Trigonal V3MnGa2C2 from first principles

This crystal was derived from V3MnGa2C2 (P3m1) by rearranging the V and Mn atoms into a pattern of space group P-3m1.

How was it computed?
VASP relaxed the cell in r2SCAN, with PBE PAW potentials (C, V_sv, Mn_pv, Ga_d), a 520 eV cutoff, Gaussian smearing of 0.1 eV. A copy was also relaxed with PBEsol (GPAW) and the machine-learned potential PET-OMat-S.

Computing times, on virtual CPUs of a shared AMD EPYC server
Method | k-points | One run
r2SCAN (VASP) | 12×12×1 | not given
r2SCAN (GPAW) | 12×12×1 | 36 min on 8 CPUs
PBEsol (GPAW) | 12×12×1 | 15 min on 8 CPUs
PET-OMat-S | n/a | under 1 s on 1 CPU
PBEsol+DMFT (w2dynamics) | 14×14×2 | not given
One run is the wall time to compute the 16-atom cell from scratch, at fixed geometry with those k-points, plus any analysis of its bands, orbitals and charges, which differs between methods. DMFT's k-points and times are for primitive cells, which can have fewer atoms, and one run covers its bands and all the iterations of its loop.

r2SCAN tends to overstate a metal's moments. The formation energy's elemental references include diamond-cubic C and antiferromagnetic fcc Mn. The spins were started parallel, and another order may lie lower.

Where are the atoms?
The crystal is trigonal (P-3m1). Its primitive cell in POSCAR format:
V3MnGa2C2
1.0
2.9222 0 0
-1.4611 2.5307 0
0 0 25.4328
C V Mn Ga
4 6 2 4
Direct
0.6667 0.3333 0.2107
0.6667 0.3333 0.709
0.6667 0.3333 0.4598
0.6667 0.3333 0.9598
0 0 0.0031
0 0 0.5032
0 0 0.1679
0.3333 0.6667 0.7517
0.3333 0.6667 0.4164
0.3333 0.6667 0.9166
0 0 0.6663
0.3333 0.6667 0.2534
0 0 0.3345
0 0 0.8341
0.3333 0.6667 0.0856
0.3333 0.6667 0.5852

What does the calculation predict?
Method | Formation energy (eV/atom) | Spin moment per atom (μB) | Volume per atom (Å³) | Bulk modulus (GPa)
r2SCAN | −0.508 | 0.35 | 11.75 | n/a
PBEsol | −0.464 | 0.22 | 11.49 | n/a
PET-OMat-S | −0.450 | n/a | 11.79 | 159

It has no band gap in r2SCAN, and the states at the Fermi level are mainly V d. Dynamical mean-field theory (PBEsol+DMFT in w2dynamics; U = 6 eV and J = 0.76 eV on Mn d; U = 4.9 eV and J = 0.64 eV on V d) describes the paramagnet at 600 K. Such results depend on U and J. The paramagnet is a bad metal, in which d electrons of Mn scatter too strongly to form quasiparticles, so it has no mass enhancement. It has unscreened d moments of up to 1.7 μB.

What is known of its stability?
At 0 K, PET-OMat-S finds no imaginary vibration in a supercell of 64 atoms. In r2SCAN another ordering, of space group P-3m1, lies 6 meV/atom lower.